Crystal record: InGa2Se3 (Cm)

The starting structure is that of GaSe (R3m), with 1/3 of the Ga replaced by In in one ordered arrangement.

Method
r2SCAN+D3(BJ): meta-GGA DFT (VASP), gave the structure
HSE06@PBE: hybrid DFT (GPAW), at the r2SCAN+D3(BJ) geometry
rev-vdW-DF2: plane-wave DFT (VASP), relaxed for itself

Computing times, on virtual CPUs of a shared Intel Xeon server
Method | k-points | One run
r2SCAN+D3(BJ) (VASP) | 7×3×7 | not given
rev-vdW-DF2 (VASP) | 7×3×7 | not given
HSE06@PBE (GPAW) | 4×2×4 | 5.6 min on 6 CPUs
One run is the wall time to compute the 12-atom cell from scratch, at fixed geometry with those k-points, plus any analysis of its bands, orbitals and charges, which differs between methods.

Properties
Property | Method and value
Band gap (eV) | r2SCAN+D3(BJ) gives 1.07, HSE06@PBE gives 1.32, rev-vdW-DF2 gives 0.35
Formation energy (eV/atom) | r2SCAN+D3(BJ) gives −0.654, rev-vdW-DF2 gives −0.521
Volume per atom (Å³) | r2SCAN+D3(BJ) gives 26.15, rev-vdW-DF2 gives 26.52
Harmonic-mean electron mass (m_e) | r2SCAN+D3(BJ) gives 0.134, rev-vdW-DF2 gives 0.073
Harmonic-mean hole mass (m_e) | r2SCAN+D3(BJ) gives 0.27, rev-vdW-DF2 gives 0.12

In r2SCAN+D3(BJ) the gap is direct; the valence edge is mainly Se p.

Stability
At 0 K, the machine-learned potential PET-OMat-S+D3(BJ) finds no imaginary vibration in a supercell of 24 atoms.

Structure
The crystal is monoclinic (Cm). Its primitive cell in extended XYZ format, in Å:
12
Lattice="0 3.8349 0 -2.2292 0 8.2008 9.9802 -1.9175 -0.0138" pbc="T T T"
Ga 4.441 0 6.821
Ga 3.296 1.917 1.257
Ga 7.729 1.917 6.816
Ga 1.081 1.917 7.007
Se 4.339 0 2.393
Se 2.167 0 5.845
Se 7.774 1.917 2.616
Se 5.523 1.917 5.673
Se 1.223 1.917 2.524
Se -1.089 1.917 5.772
In 0.011 0 1.23
In 6.683 0 1.219